Crystal record: MoPdB2 (Pnma)

This crystal was derived from MoNiB2 (Pnma) by replacing Ni by Pd.

How was it computed?
VASP relaxed the cell in r2SCAN, with PBE PAW potentials (B, Mo_sv, Pd), a 520 eV cutoff, Gaussian smearing of 0.1 eV. A copy was also relaxed with PBEsol (VASP).

Computing times, on virtual CPUs of a shared Intel Xeon server
Method | k-points | One run
r2SCAN (VASP) | 6×11×4 | 3.6 min on 12 CPUs
PBEsol (VASP) | 6×11×4 | 2.5 min on 4 CPUs
One run is the wall time to compute the 16-atom cell from scratch, at fixed geometry with those k-points, plus any analysis of its bands, orbitals and charges, which differs between methods.

The density of states is a broadened average over interpolated bands, and can be 20% or more from the value at the Fermi level itself.

Where are the atoms?
The crystal is orthorhombic (Pnma). Its primitive cell in extended XYZ format, in Å:
16
Lattice="5.2774 0 0 0 3.1571 0 0 0 10.2491" pbc="T T T"
B 2.727 0.789 1.701
B 2.55 2.368 8.548
B 5.189 2.368 6.826
B 0.088 0.789 3.423
B 3.536 0.789 3.354
B 1.741 2.368 6.895
B 4.38 2.368 8.479
B 0.897 0.789 1.77
Pd 3.722 0.789 9.872
Pd 1.555 2.368 0.377
Pd 4.194 2.368 4.747
Pd 1.083 0.789 5.502
Mo 3.457 0.789 7.105
Mo 1.82 2.368 3.144
Mo 4.459 2.368 1.981
Mo 0.819 0.789 8.268

What does the calculation predict?
Formation energy (eV/atom): r2SCAN gives −0.234, PBEsol gives −0.292
Volume per atom (Å³): r2SCAN gives 10.67, PBEsol gives 10.48
Density of states within 0.4 eV of E_F (states/eV per atom): r2SCAN gives 0.25, PBEsol gives 0.25

It has no band gap in r2SCAN, and the states at the Fermi level are mainly Mo d and Pd d. The machine-learned potential SevenNet-l3i5 has no result, as it relaxes the crystal to another structure.